Relaxed structures: FePt

In FePt, every Pt atom was replaced by Co, Ni or Pd. Each began in the structure of FePt, and the atoms and the lattice relaxed within its symmetry.

FePt (R-3m), spin-polarized, relaxed in LDA (GPAW):
{"group": "R-3m", "cell": {"a": 2.661, "c": 12.834}, "sites": [["Fe", "3a", 0, 0, 0], ["Pt", "3b", 0, 0, 0.5]]}

FePt (R-3m), spin-polarized, relaxed in rMS-RPBEl (VASP):
{"group": "R-3m", "cell": {"a": 2.703, "c": 13.049}, "sites": [["Fe", "3a", 0, 0, 0], ["Pt", "3b", 0, 0, 0.5]]}

FeCo (R-3m), spin-polarized, relaxed in PBEsol (VASP):
{"group": "R-3m", "cell": {"a": 2.48, "c": 12.099}, "sites": [["Co", "3b", 0, 0, 0.5], ["Fe", "3a", 0, 0, 0]]}

FeCo (R-3m), spin-polarized, relaxed in rMS-RPBEl (VASP):
{"group": "R-3m", "cell": {"a": 2.533, "c": 12.218}, "sites": [["Co", "3b", 0, 0, 0.5], ["Fe", "3a", 0, 0, 0]]}

FeCo (R-3m), spin-polarized, relaxed in r2SCAN (VASP) (doubtful: it relaxed to a cell whose proportions differ from the given one's by over 8%):
{"group": "R-3m", "cell": {"a": 2.609, "c": 11.73}, "sites": [["Co", "3b", 0, 0, 0.5], ["Fe", "3a", 0, 0, 0]]}

FeNi (R-3m), spin-polarized, relaxed in PBEsol (VASP):
{"group": "R-3m", "cell": {"a": 2.469, "c": 12.206}, "sites": [["Fe", "3a", 0, 0, 0], ["Ni", "3b", 0, 0, 0.5]]}

FeNi (R-3m), spin-polarized, relaxed in rMS-RPBEl (VASP):
{"group": "R-3m", "cell": {"a": 2.504, "c": 12.299}, "sites": [["Fe", "3a", 0, 0, 0], ["Ni", "3b", 0, 0, 0.5]]}

FePd (R-3m), spin-polarized, relaxed in LDA (GPAW):
{"group": "R-3m", "cell": {"a": 2.64, "c": 12.738}, "sites": [["Fe", "3a", 0, 0, 0], ["Pd", "3b", 0, 0, 0.5]]}

FePd (R-3m), spin-polarized, relaxed in rMS-RPBEl (VASP):
{"group": "R-3m", "cell": {"a": 2.707, "c": 12.944}, "sites": [["Fe", "3a", 0, 0, 0], ["Pd", "3b", 0, 0, 0.5]]}

FePd (R-3m), spin-polarized, relaxed in r2SCAN (VASP):
{"group": "R-3m", "cell": {"a": 2.715, "c": 12.946}, "sites": [["Fe", "3a", 0, 0, 0], ["Pd", "3b", 0, 0, 0.5]]}

FeCo (R-3m), held on the lattice of FePt, spin-polarized, relaxed in PBEsol (VASP):
{"group": "R-3m", "cell": {"a": 2.686, "c": 12.971}, "sites": [["Co", "3b", 0, 0, 0.5], ["Fe", "3a", 0, 0, 0]]}

FeCo (R-3m), held on the lattice of FePt, spin-polarized, relaxed in rMS-RPBEl (VASP):
{"group": "R-3m", "cell": {"a": 2.703, "c": 13.047}, "sites": [["Co", "3b", 0, 0, 0.5], ["Fe", "3a", 0, 0, 0]]}

FeCo (R-3m), held on the lattice of FePt, spin-polarized, relaxed in r2SCAN (VASP):
{"group": "R-3m", "cell": {"a": 2.73, "c": 13.011}, "sites": [["Co", "3b", 0, 0, 0.5], ["Fe", "3a", 0, 0, 0]]}
